Relaxed structures: ZnAuGe2

Films of ZnAuGe2 were cut with (010) or (100) faces. Each has the bulk's composition, and bare surfaces. Indices refer to the conventional cell of the ordered crystal (Pmn21). The in-plane lattice was held at the bulk's, and all atoms relaxed.

The (010) surface of ZnAuGe2 (Pmn21), 13.0 Å film, relaxed in PBE (VASP):
16
Lattice="5.8003 0 0 0 4.0099 0 0 0 24.6827" pbc="T T F"
Ge 3.702 2.005 6.55
Zn 1.106 2.005 7.365
Au 5.093 0 7.571
Ge 2.413 0 8.451
Ge 5.125 2.005 9.591
Zn 3.641 0 10.797
Au 1.824 2.005 10.764
Ge 0.297 0 11.624
Ge 3.197 2.005 13.059
Au 4.725 0 13.919
Zn 0.741 2.005 13.886
Ge 2.225 0 15.092
Ge 5.313 2.005 16.232
Au 2.193 2.005 17.112
Zn 4.006 0 17.318
Ge 0.802 0 18.133

The (100) surface of ZnAuGe2 (Pmn21), 8.0 Å film, relaxed in PBE (VASP):
16
Lattice="6.5357 0 0 0 5.8003 0 0 0 19.004" pbc="T T F"
Ge 3.113 5.54 6.196
Ge 0.421 2.37 6.393
Au 5.425 4.485 6.698
Zn 4.939 1.235 7.508
Zn 1.234 4.728 7.726
Au 2.366 1.489 8.074
Ge 3.615 3.767 8.443
Ge 0.137 2.488 9.149
Ge 6.399 5.388 9.855
Ge 2.92 0.866 10.561
Au 4.17 4.39 10.93
Zn 5.302 1.828 11.278
Zn 1.597 4.135 11.496
Au 1.111 1.585 12.306
Ge 6.115 5.27 12.612
Ge 3.422 2.64 12.808
